Relaxed structures: ZnTe

Biaxial strain was applied to ZnTe in the (11-20) plane. Positive strain is tensile. The atoms and the rest of the lattice relaxed, so that the only stress is the imposed one.

ZnTe (P63mc), relaxed in PBEsol+D3 (SIESTA):
{"group": "P6_3mc", "cell": {"a": 4.3, "c": 7.019}, "sites": [["Te", "2b", "1/3", "2/3", 0.3804], ["Zn", "2b", "1/3", "2/3", 0.0046]]}

ZnTe (P63mc), -3% biaxial strain in the (11-20) plane, relaxed in HSE06 (VASP):
{"group": "Cmc2_1", "cell": {"a": 4.447, "b": 7.28, "c": 6.915}, "sites": [["Te", "4a", 0, 0.3232, 0.6183], ["Zn", "4a", 0, 0.3363, 0.9967]]}

ZnTe (P63mc), -3% biaxial strain in the (11-20) plane, relaxed in PBEsol (GPAW):
{"group": "Cmc2_1", "cell": {"a": 4.386, "b": 7.174, "c": 6.817}, "sites": [["Te", "4a", 0, 0.3218, 0.6182], ["Zn", "4a", 0, 0.3373, 0.9968]]}

ZnTe (P63mc), -3% biaxial strain in the (11-20) plane, relaxed in r2SCAN (VASP):
{"group": "Cmc2_1", "cell": {"a": 4.423, "b": 7.247, "c": 6.882}, "sites": [["Te", "4a", 0, 0.3235, 0.6182], ["Zn", "4a", 0, 0.3359, 0.9968]]}

ZnTe (P63mc), -3% biaxial strain in the (11-20) plane, relaxed in PBEsol+D3 (SIESTA):
{"group": "Cmc2_1", "cell": {"a": 4.442, "b": 7.225, "c": 6.808}, "sites": [["Te", "4a", 0, 0.3127, 0.6169], ["Zn", "4a", 0, 0.3458, 0.9981]]}

ZnTe (P63mc), -1.5% biaxial strain in the (11-20) plane, relaxed in HSE06 (VASP):
{"group": "Cmc2_1", "cell": {"a": 4.385, "b": 7.393, "c": 7.021}, "sites": [["Te", "4a", 0, 0.3295, 0.6196], ["Zn", "4a", 0, 0.3338, 0.9954]]}

ZnTe (P63mc), -1.5% biaxial strain in the (11-20) plane, relaxed in PBEsol (GPAW):
{"group": "Cmc2_1", "cell": {"a": 4.323, "b": 7.285, "c": 6.922}, "sites": [["Te", "4a", 0, 0.3287, 0.6195], ["Zn", "4a", 0, 0.3344, 0.9955]]}

ZnTe (P63mc), -1.5% biaxial strain in the (11-20) plane, relaxed in r2SCAN (VASP):
{"group": "Cmc2_1", "cell": {"a": 4.364, "b": 7.359, "c": 6.989}, "sites": [["Te", "4a", 0, 0.3285, 0.6196], ["Zn", "4a", 0, 0.335, 0.9954]]}

ZnTe (P63mc), -1.5% biaxial strain in the (11-20) plane, relaxed in PBEsol+D3 (SIESTA):
{"group": "Cmc2_1", "cell": {"a": 4.364, "b": 7.336, "c": 6.913}, "sites": [["Te", "4a", 0, 0.3271, 0.6181], ["Zn", "4a", 0, 0.3357, 0.9969]]}

ZnTe (P63mc), +1.5% biaxial strain in the (11-20) plane, relaxed in HSE06 (VASP):
{"group": "Cmc2_1", "cell": {"a": 4.29, "b": 7.618, "c": 7.235}, "sites": [["Te", "4a", 0, 0.3364, 0.1214], ["Zn", "4a", 0, 0.3331, 0.4936]]}

ZnTe (P63mc), +1.5% biaxial strain in the (11-20) plane, relaxed in PBEsol (GPAW):
{"group": "Cmc2_1", "cell": {"a": 4.224, "b": 7.507, "c": 7.133}, "sites": [["Te", "4a", 0, 0.3366, 0.1217], ["Zn", "4a", 0, 0.3331, 0.4933]]}

ZnTe (P63mc), +1.5% biaxial strain in the (11-20) plane, relaxed in r2SCAN (VASP):
{"group": "Cmc2_1", "cell": {"a": 4.271, "b": 7.583, "c": 7.202}, "sites": [["Te", "4a", 0, 0.3363, 0.1216], ["Zn", "4a", 0, 0.3331, 0.4934]]}

ZnTe (P63mc), +1.5% biaxial strain in the (11-20) plane, relaxed in PBEsol+D3 (SIESTA):
{"group": "Cmc2_1", "cell": {"a": 4.245, "b": 7.56, "c": 7.124}, "sites": [["Te", "4a", 0, 0.3373, 0.1209], ["Zn", "4a", 0, 0.3329, 0.4941]]}

ZnTe (P63mc), +3% biaxial strain in the (11-20) plane, relaxed in HSE06 (VASP):
{"group": "Cmc2_1", "cell": {"a": 4.252, "b": 7.731, "c": 7.342}, "sites": [["Te", "4a", 0, 0.3388, 0.122], ["Zn", "4a", 0, 0.3328, 0.493]]}

ZnTe (P63mc), +3% biaxial strain in the (11-20) plane, relaxed in PBEsol (GPAW):
{"group": "Cmc2_1", "cell": {"a": 4.186, "b": 7.618, "c": 7.239}, "sites": [["Te", "4a", 0, 0.3391, 0.1224], ["Zn", "4a", 0, 0.333, 0.4926]]}

ZnTe (P63mc), +3% biaxial strain in the (11-20) plane, relaxed in r2SCAN (VASP):
{"group": "Cmc2_1", "cell": {"a": 4.233, "b": 7.695, "c": 7.308}, "sites": [["Te", "4a", 0, 0.3393, 0.122], ["Zn", "4a", 0, 0.3322, 0.493]]}

ZnTe (P63mc), +3% biaxial strain in the (11-20) plane, relaxed in PBEsol+D3 (SIESTA):
{"group": "Cmc2_1", "cell": {"a": 4.195, "b": 7.671, "c": 7.229}, "sites": [["Te", "4a", 0, 0.3413, 0.122], ["Zn", "4a", 0, 0.3317, 0.493]]}

ZnTe (P63mc), +3% biaxial strain in the (11-20) plane, other dimensions held, relaxed in HSE06 (VASP):
{"group": "Cmc2_1", "cell": {"a": 4.333, "b": 7.731, "c": 7.342}, "sites": [["Te", "4a", 0, 0.3367, 0.1212], ["Zn", "4a", 0, 0.3327, 0.4938]]}

ZnTe (P63mc), +3% biaxial strain in the (11-20) plane, other dimensions held, relaxed in PBEsol (GPAW):
{"group": "Cmc2_1", "cell": {"a": 4.27, "b": 7.618, "c": 7.239}, "sites": [["Te", "4a", 0, 0.3368, 0.1215], ["Zn", "4a", 0, 0.333, 0.4935]]}

ZnTe (P63mc), +3% biaxial strain in the (11-20) plane, other dimensions held, relaxed in r2SCAN (VASP):
{"group": "Cmc2_1", "cell": {"a": 4.313, "b": 7.695, "c": 7.308}, "sites": [["Te", "4a", 0, 0.3368, 0.1213], ["Zn", "4a", 0, 0.3328, 0.4937]]}

ZnTe (P63mc), +3% biaxial strain in the (11-20) plane, other dimensions held, relaxed in PBEsol+D3 (SIESTA):
{"group": "Cmc2_1", "cell": {"a": 4.3, "b": 7.671, "c": 7.229}, "sites": [["Te", "4a", 0, 0.3374, 0.1208], ["Zn", "4a", 0, 0.3326, 0.4942]]}
